Relaxed structures: NaSr2Ta3O9

One point defect at a time was put into NaSr2Ta3O9: Na-on-Ta antisite (site 1 of 2); Sr-on-Ta antisite (site 1 of 2). The perfect cell has 45 atoms. Its lattice was held, and the atoms relaxed.

A neutral Na-on-Ta antisite (site 1 of 2) in NaSr2Ta3O9 (P-3m1), 45-atom cell, relaxed in r2SCAN:
{"group": "R-3", "cell": {"a": 9.808, "c": 20.798}, "sites": [["Na", "3a", 0, 0, 0], ["Na", "3b", 0, 0, 0.5], ["Na", "6c", 0, 0, 0.3532], ["O", "9e", 0, 0.5, 0], ["O", "18f", 0.0032, 0.4957, 0.6657], ["O", "18f", 0.005, 0.8362, 0.2205], ["O", "18f", 0.0094, 0.8212, 0.5569], ["O", "18f", 0.0124, 0.8404, 0.8884], ["Sr", "18f", 0.0004, 0.3171, 0.554], ["Ta", "6c", 0, 0, 0.1666], ["Ta", "18f", 0.0016, 0.3373, 0.3884]]}

A neutral Na-on-Ta antisite (site 1 of 2) in NaSr2Ta3O9 (P-3m1), 45-atom cell, relaxed in PBEsol:
{"group": "R-3", "cell": {"a": 9.787, "c": 20.746}, "sites": [["Na", "3a", 0, 0, 0], ["Na", "3b", 0, 0, 0.5], ["Na", "6c", 0, 0, 0.3522], ["O", "9e", 0, 0.5, 0], ["O", "18f", 0.0035, 0.4953, 0.6654], ["O", "18f", 0.013, 0.8402, 0.2204], ["O", "18f", 0.019, 0.8248, 0.5561], ["O", "18f", 0.0216, 0.8452, 0.8883], ["Sr", "18f", 0, 0.6819, 0.4464], ["Ta", "6c", 0, 0, 0.1662], ["Ta", "18f", 0.0019, 0.3378, 0.3884]]}

A neutral Sr-on-Ta antisite (site 1 of 2) in NaSr2Ta3O9 (P-3m1), 45-atom cell, relaxed in r2SCAN:
{"group": "R-3", "cell": {"a": 9.808, "c": 20.798}, "sites": [["Na", "3a", 0, 0, 0], ["Na", "6c", 0, 0, 0.3227], ["O", "9e", 0, 0.5, 0], ["O", "18f", 0.003, 0.4912, 0.6629], ["O", "18f", 0.0157, 0.8429, 0.2214], ["O", "18f", 0.0325, 0.8539, 0.8894], ["O", "18f", 0.0429, 0.8236, 0.5544], ["Sr", "3b", 0, 0, 0.5], ["Sr", "18f", 0.0004, 0.331, 0.2212], ["Ta", "6c", 0, 0, 0.1645], ["Ta", "18f", 0.0021, 0.3404, 0.3875]]}

A neutral Sr-on-Ta antisite (site 1 of 2) in NaSr2Ta3O9 (P-3m1), 45-atom cell, relaxed in PBEsol:
{"group": "R-3", "cell": {"a": 9.787, "c": 20.746}, "sites": [["Na", "3a", 0, 0, 0], ["Na", "6c", 0, 0, 0.3235], ["O", "9e", 0, 0.5, 0], ["O", "18f", 0.0028, 0.4908, 0.6623], ["O", "18f", 0.0175, 0.8431, 0.221], ["O", "18f", 0.0344, 0.8548, 0.8893], ["O", "18f", 0.048, 0.8262, 0.5539], ["Sr", "3b", 0, 0, 0.5], ["Sr", "18f", 0.0006, 0.671, 0.7794], ["Ta", "6c", 0, 0, 0.1644], ["Ta", "18f", 0.0018, 0.3398, 0.3876]]}
